Computed properties of TaW2SiMo2 (I4/mmm)

TaW2SiMo2 was built from TaW3Mo2 (P4/mmm; itself made from Mo by substitution) by replacing 33.3% of the W by Ti in an ordered pattern, then replacing Ti by Si.

The geometry is from r2SCAN (500 eV cutoff) under symmetry constraints. Single-point runs followed with the hybrid HSEsol. Values from the hybrid HSE06 and the machine-learned potential PET-OMat-S follow a separate relaxation.

Computing times, on virtual CPUs of a shared AMD EPYC server
Method | k-points | One run
r2SCAN | 7×7×7 | 74 s on 1 CPU
r2SCAN+D3(BJ)-ATM | 7×7×7 | 60 s on 1 CPU
HSEsol | 7×7×7 | 57 s on 12 CPUs
HSE06 | 7×7×7 | 58 s on 12 CPUs
PET-OMat-S | n/a | under 1 s on 1 CPU
One run is the wall time to compute the 12-atom cell from scratch, at fixed geometry with those k-points, plus any analysis of its bands, orbitals and charges, which differs between methods.

HSE06 tends to make a metal's bands too wide and its moments too large, so a GGA is often nearer to measurement. HSEsol tends to make a metal's bands too wide and its moments too large, so a GGA is often nearer to measurement. HSEsol is HSE06's screened hybrid on PBEsol in place of PBE. The density of states is a broadened average over interpolated bands, and can be 20% or more from the value at the Fermi level itself.

data_TaW2SiMo2
_symmetry_space_group_name_H-M 'I4/mmm'
_symmetry_Int_Tables_number 139
_cell_length_a 4.476
_cell_length_b 4.476
_cell_length_c 18.626
_cell_angle_alpha 90
_cell_angle_beta 90
_cell_angle_gamma 90
loop_
_atom_site_label
_atom_site_fract_x
_atom_site_fract_y
_atom_site_fract_z
Mo1 0 0.5 0.087
Ta1 0 0 0
Ta2 0 0 0.5
Si1 0 0 0.165
W1 0 0 0.3307
W2 0 0.5 0.25

Method | Formation energy (eV/atom) | Volume per atom (Å³) | Bulk modulus (GPa) | Density of states within 0.4 eV of E_F (states/eV per atom)
r2SCAN | −0.003 | 15.55 | n/a | 0.66
HSE06 | −0.004 | 15.45 | n/a | 0.53
PET-OMat-S | −0.007 | 15.77 | 236 | n/a
HSEsol | n/a | n/a | n/a | 0.53

It has no band gap in r2SCAN, and the states at the Fermi level are mainly Mo d and W d. It has none in HSEsol or HSE06 either.

At 0 K, PET-OMat-S finds no imaginary vibration in a supercell of 48 atoms.